Cubic RuNiPt2 from first principles

RuNiPt2 was built from RuNiAl2 (Fm-3m; itself made from NiAl by substitution) by replacing Al by Pt.

VASP relaxed the cell in PBEsol, with PBE PAW potentials (Ni, Ru_pv, Pt), a 500 eV cutoff, Gaussian smearing of 0.1 eV. A copy was also relaxed with the machine-learned potential PET-OMat-S and r2SCAN (VASP).

Computing times, on virtual CPUs of a shared Intel Xeon server
Method | k-points | One run
PBEsol (VASP) | 11×11×11 | 93 s on 1 CPU
r2SCAN (VASP) | 11×11×11 | 3.7 min on 4 CPUs
PET-OMat-S | n/a | under 1 s on 1 CPU
One run is the wall time to compute the 4-atom cell from scratch, at fixed geometry with those k-points, plus any analysis of its bands, orbitals and charges, which differs between methods.

A machine-learned potential finds that this structure, once disturbed, distorts and gains at least 185 meV per atom. The density of states is a broadened average over interpolated bands, and can be 20% or more from the value at the Fermi level itself. Bulk RuNiPt2 was computed with parallel spins. At its relaxed geometry under PBEsol, the lower of two antiparallel starts ends about 20 meV per magnetic atom higher, and no other order was tried.

data_RuNiPt2
_symmetry_space_group_name_H-M 'Fm-3m'
_symmetry_Int_Tables_number 225
_cell_length_a 6.054
_cell_length_b 6.054
_cell_length_c 6.054
_cell_angle_alpha 90
_cell_angle_beta 90
_cell_angle_gamma 90
loop_
_atom_site_label
_atom_site_fract_x
_atom_site_fract_y
_atom_site_fract_z
Pt1 0.25 0.25 0.25
Ni1 0 0 0
Ru1 0 0 0.5

Formation energy (eV/atom): PBEsol gives 0.264, PET-OMat-S gives 0.221
Spin moment per atom (μB): PBEsol gives 0.44, r2SCAN gives 0.71
Volume per atom (Å³): PBEsol gives 13.86, PET-OMat-S gives 14.44
Density of states at E_F (states/eV per atom): PBEsol gives 1.30, r2SCAN gives 1.05
Highest phonon at Γ (cm⁻¹): PET-OMat-S gives 175

It has no band gap in PBEsol, and the states at the Fermi level are mainly Pt d, Ru d and Ni d.

At 0 K, PBEsol finds it unstable against strain. In PBEsol it is unstable against its elements.